Relaxed structures: BaFe2As2

In BaFe2As2, every Fe atom was replaced by Cr, Mn, Co or Cu. Each began in the structure of BaFe2As2, and the atoms and the lattice relaxed within its symmetry.

BaCr2As2 (I4/mmm), spin-polarized, not the ground state, relaxed in PBE (VASP):
{"group": "I4/mmm", "cell": {"a": 4.114, "c": 13.002}, "sites": [["As", "4e", 0, 0, 0.3528], ["Ba", "2a", 0, 0, 0], ["Cr", "4d", 0, 0.5, 0.25]]}
